Relaxed structures: BP

Films of BP with (110) faces were cut to different thicknesses. Each has the bulk's composition, and bare surfaces. The in-plane lattice was held at the bulk's, and all atoms relaxed.

The (110) surface of BP (F-43m), 4.8 Å film, relaxed in PBEsol (VASP):
6
Lattice="4.5211 0 0 0 3.1969 0 0 0 16.1969" pbc="T T F"
P 1.164 0 6.337
B 2.076 1.598 6.861
B 0.15 0 8.098
P 3.541 1.598 8.098
B 2.076 1.598 9.336
P 1.164 0 9.86
